Relaxed structures: MnTi2SnO6

One point defect at a time was put into MnTi2SnO6: Ti vacancy (3-fold site); Mn vacancy; Mn-on-Sn antisite. The perfect cell has 40 atoms. Its lattice was held, and the atoms relaxed.

A neutral Ti vacancy (3-fold site) in MnTi2SnO6 (R3), 40-atom cell, spin-polarized, relaxed in PBEsol (VASP) (doubtful: the result may have an error that comes from the set-up or the analysis):
39
Lattice="-5.349 3.0883 -4.5672 5.349 3.0883 -4.5672 0 -6.1765 -4.5672" pbc="T T T"
Ti -2.6 -1.541 -11.41
Ti 2.618 -1.458 -11.389
Ti -0.064 2.991 -11.369
O 0.987 -1.711 -10.554
O -2.01 0.05 -10.623
O 1.153 1.713 -10.584
Mn -0.016 -0.004 -9.85
O 1.533 -3.523 -8.36
O -3.622 0.064 -8.367
O -0.676 -1.576 -8.317
O -1.138 1.124 -8.314
O -3.259 -3.304 -8.231
O 4.872 -1.144 -8.227
O 1.491 0.487 -8.247
Sn 2.812 -1.66 -7.963
Sn -0.09 3.203 -7.929
Sn -2.626 -1.531 -7.539
Ti 0.083 0.007 -6.841
O 1.017 -4.802 -6.094
O -1.715 -0.289 -6.081
O -4.627 1.489 -6.083
O 3.596 3.307 -6.061
O 0.989 -1.378 -6.001
O -1.59 3.233 -6.023
O -1.987 -2.971 -5.899
O 3.648 -0.259 -5.881
O 0.607 1.512 -5.948
Mn 0.07 -3.182 -5.316
Mn 2.665 1.589 -5.337
Mn -2.778 1.665 -5.314
Ti 2.625 -1.56 -4.626
Ti -0.051 2.93 -4.605
Ti -2.609 -1.435 -4.507
O -3.061 0.197 -3.807
O 3.868 1.703 -3.731
O -0.974 -1.616 -3.568
O 1.858 -0.162 -3.644
O -0.904 1.631 -3.609
Sn -0.001 -0.012 -2.612

A neutral Mn vacancy in MnTi2SnO6 (R3), 40-atom cell, spin-polarized, relaxed in PBEsol (VASP):
{"group": "R3", "cell": {"a": 10.698, "c": 13.702}, "sites": [["Mn", "9b", 0.168, 0.34, 0.0554], ["O", "9b", 0.0011, 0.69, 0.7654], ["O", "9b", 0.0298, 0.1681, 0.4404], ["O", "9b", 0.0546, 0.3821, 0.9369], ["O", "9b", 0.061, 0.8836, 0.9334], ["O", "9b", 0.115, 0.4458, 0.4325], ["O", "9b", 0.1524, 0.0182, 0.1055], ["O", "9b", 0.1533, 0.6707, 0.9381], ["O", "9b", 0.1737, 0.1178, 0.5983], ["Sn", "3a", 0, 0, 0.2166], ["Sn", "9b", 0.0103, 0.499, 0.2377], ["Ti", "3a", 0, 0, 0.5054], ["Ti", "3a", 0, 0, 0.9937], ["Ti", "9b", 0.0033, 0.4996, 0.4967], ["Ti", "9b", 0.1651, 0.3347, 0.3375]]}

A neutral Mn-on-Sn antisite in MnTi2SnO6 (R3), 40-atom cell, spin-polarized, relaxed in PBEsol (VASP):
{"group": "R3", "cell": {"a": 10.698, "c": 13.702}, "sites": [["Mn", "3a", 0, 0, 0.2208], ["Mn", "3a", 0, 0, 0.7201], ["Mn", "9b", 0.1669, 0.3344, 0.0535], ["O", "9b", 0.0232, 0.668, 0.4335], ["O", "9b", 0.0275, 0.169, 0.4373], ["O", "9b", 0.0545, 0.3796, 0.9369], ["O", "9b", 0.0553, 0.8809, 0.9362], ["O", "9b", 0.1374, 0.4694, 0.4366], ["O", "9b", 0.1395, 0.6687, 0.934], ["O", "9b", 0.1598, 0.0219, 0.1025], ["O", "9b", 0.1652, 0.1101, 0.6045], ["Sn", "9b", 0.1626, 0.3337, 0.5695], ["Ti", "3a", 0, 0, 0.0011], ["Ti", "3a", 0, 0, 0.5001], ["Ti", "9b", 0.008, 0.5043, 0.0007], ["Ti", "9b", 0.169, 0.3381, 0.8303]]}
